Crystal record: SnCdSSe (P2/m)

SnCdSSe was modelled from SnGeSSe (P2/m; itself made from GeSe by substitution) by replacing Ge by Cd.

How was it computed?
VASP relaxed the cell in r2SCAN, with PBE PAW potentials (S, Se, Cd, Sn_d), a 500 eV cutoff, Gaussian smearing of 0.02 eV. That geometry also served for the hybrid HSE06 (VASP). A copy was also relaxed with PBEsol (GPAW) and the machine-learned potential MACE-MPA-0.

Computing times, on virtual CPUs of a shared Intel Xeon server
Method | k-points | One run
r2SCAN (VASP) | 4×7×4 | not given
r2SCAN (GPAW) | 4×7×4 | 4.1 min on 8 CPUs
PBEsol (GPAW) | 4×7×4 | 2.3 min on 2 CPUs
LAK (VASP) | 4×7×4 | not given
MS-B86bl (VASP) | 4×7×4 | not given
PBE0 (VASP) | 2×4×3 | not given
HSE06 (VASP) | 3×4×3 | not given
MACE-MPA-0 | n/a | under 1 s on 1 CPU
One run is the wall time to compute the 8-atom cell from scratch, at fixed geometry with those k-points, plus any analysis of its bands, orbitals and charges, which differs between methods. Semilocal runs correct the energies, forces and stresses of HSE06 (VASP) for a coarse k-mesh, and a single run's time leaves them out.

A machine-learned potential finds that this structure, once disturbed, distorts and gains at least 5 meV per atom. The formation energy's elemental references include the S8 molecule. The HSE06 k-mesh is coarse, which can put its gap about 0.1 eV off.

Where are the atoms?
The crystal is monoclinic (P2/m). Its primitive cell in POSCAR format:
SnCdSSe
1.0
7.0091 0 -0.0251
0 4.0939 0
-2.3602 0 6.6815
S Cd Se Sn
2 2 2 2
Direct
0.2387 0.5 0.2442
0.7613 0.5 0.7558
0 0 0
0 0.5 0.5
0.2289 0 0.745
0.7711 0 0.255
0.5 0.5 0
0.5 0 0.5

What does the calculation predict?
Method | Band gap (eV) | Formation energy (eV/atom) | Volume per atom (Å³) | Bulk modulus (GPa)
r2SCAN | 0.15 | −0.514 | 23.93 | n/a
HSE06 | 0.45 | n/a | n/a | n/a
PBEsol | 0.00 | −0.457 | 23.00 | n/a
MACE-MPA-0 | n/a | −0.451 | 24.46 | 58

PBE0 typically makes a semiconductor's gap 0.5 eV too wide. The hybrid PBE0 in the program VASP disagrees on the band gap, giving 1.06 eV.

What is known of its stability?
At 0 K, MACE-MPA-0 finds a vibration that is very soft or unstable.